Relaxed structures: Nb5Ag3

In Nb5Ag3, every Nb atom was replaced by Ta or Re. Each began in the structure of Nb5Ag3, and the atoms and the lattice relaxed within its symmetry.

Nb5Ag3 (Cmm2), relaxed in HSE06:
{"group": "Cmm2", "cell": {"a": 3.316, "b": 4.407, "c": 19.314}, "sites": [["Ag", "2a", 0, 0, 0.2493], ["Ag", "2b", 0, 0.5, 0.374], ["Ag", "2b", 0, 0.5, 0.6258], ["Nb", "2a", 0, 0, 0.4993], ["Nb", "2a", 0, 0, 0.7531], ["Nb", "2a", 0, 0, 0.9997], ["Nb", "2b", 0, 0.5, 0.1229], ["Nb", "2b", 0, 0.5, 0.876]]}

Ta5Ag3 (Cmm2), relaxed in PBEsol:
{"group": "Cmm2", "cell": {"a": 3.342, "b": 4.453, "c": 18.552}, "sites": [["Ag", "2a", 0, 0, 0.2502], ["Ag", "2b", 0, 0.5, 0.374], ["Ag", "2b", 0, 0.5, 0.6245], ["Ta", "2a", 0, 0, 0.0013], ["Ta", "2a", 0, 0, 0.4983], ["Ta", "2a", 0, 0, 0.7516], ["Ta", "2b", 0, 0.5, 0.1249], ["Ta", "2b", 0, 0.5, 0.8752]]}

Ta5Ag3 (Cmm2), relaxed in HSE06:
{"group": "Cmm2", "cell": {"a": 3.332, "b": 4.552, "c": 18.862}, "sites": [["Ag", "2a", 0, 0, 0.248], ["Ag", "2b", 0, 0.5, 0.374], ["Ag", "2b", 0, 0.5, 0.6266], ["Ta", "2a", 0, 0, 0.0001], ["Ta", "2a", 0, 0, 0.4993], ["Ta", "2a", 0, 0, 0.7551], ["Ta", "2b", 0, 0.5, 0.1211], ["Ta", "2b", 0, 0.5, 0.8759]]}

Re5Ag3 (Cmm2), unstable to distortion according to a learned potential, relaxed in PBEsol:
{"group": "Cmm2", "cell": {"a": 2.857, "b": 4.545, "c": 19.007}, "sites": [["Ag", "2a", 0, 0, 0.2452], ["Ag", "2b", 0, 0.5, 0.3736], ["Ag", "2b", 0, 0.5, 0.6295], ["Re", "2a", 0, 0, 0.5016], ["Re", "2a", 0, 0, 0.7608], ["Re", "2a", 0, 0, 0.999], ["Re", "2b", 0, 0.5, 0.1142], ["Re", "2b", 0, 0.5, 0.8761]]}

Re5Ag3 (Cmm2), unstable to distortion according to a learned potential, relaxed in HSE06:
{"group": "Cmm2", "cell": {"a": 2.86, "b": 4.554, "c": 19.226}, "sites": [["Ag", "2a", 0, 0, 0.2434], ["Ag", "2b", 0, 0.5, 0.3737], ["Ag", "2b", 0, 0.5, 0.6308], ["Re", "2a", 0, 0, 0.5024], ["Re", "2a", 0, 0, 0.7628], ["Re", "2a", 0, 0, 0.9988], ["Re", "2b", 0, 0.5, 0.112], ["Re", "2b", 0, 0.5, 0.8761]]}

Re5Ag3 (Cmm2), held on the lattice of Nb5Ag3, relaxed in r2SCAN:
{"group": "Cmm2", "cell": {"a": 3.348, "b": 4.414, "c": 19.135}, "sites": [["Ag", "2a", 0, 0, 0.2296], ["Ag", "2b", 0, 0.5, 0.3838], ["Ag", "2b", 0, 0.5, 0.6383], ["Re", "2a", 0, 0, 0.5108], ["Re", "2a", 0, 0, 0.7704], ["Re", "2a", 0, 0, 0.9906], ["Re", "2b", 0, 0.5, 0.0982], ["Re", "2b", 0, 0.5, 0.8783]]}

Re5Ag3 (Cmm2), held on the lattice of Nb5Ag3, relaxed in PBEsol:
{"group": "Cmm2", "cell": {"a": 3.328, "b": 4.376, "c": 18.84}, "sites": [["Ag", "2a", 0, 0, 0.234], ["Ag", "2b", 0, 0.5, 0.3798], ["Ag", "2b", 0, 0.5, 0.6362], ["Re", "2a", 0, 0, 0.5076], ["Re", "2a", 0, 0, 0.7688], ["Re", "2a", 0, 0, 0.9924], ["Re", "2b", 0, 0.5, 0.1023], ["Re", "2b", 0, 0.5, 0.879]]}

Re5Ag3 (Cmm2), held on the lattice of Nb5Ag3, relaxed in HSE06:
{"group": "Cmm2", "cell": {"a": 3.316, "b": 4.407, "c": 19.313}, "sites": [["Ag", "2a", 0, 0, 0.2215], ["Ag", "2b", 0, 0.5, 0.3929], ["Ag", "2b", 0, 0.5, 0.641], ["Re", "2a", 0, 0, 0.5165], ["Re", "2a", 0, 0, 0.7703], ["Re", "2a", 0, 0, 0.9881], ["Re", "2b", 0, 0.5, 0.0936], ["Re", "2b", 0, 0.5, 0.8761]]}
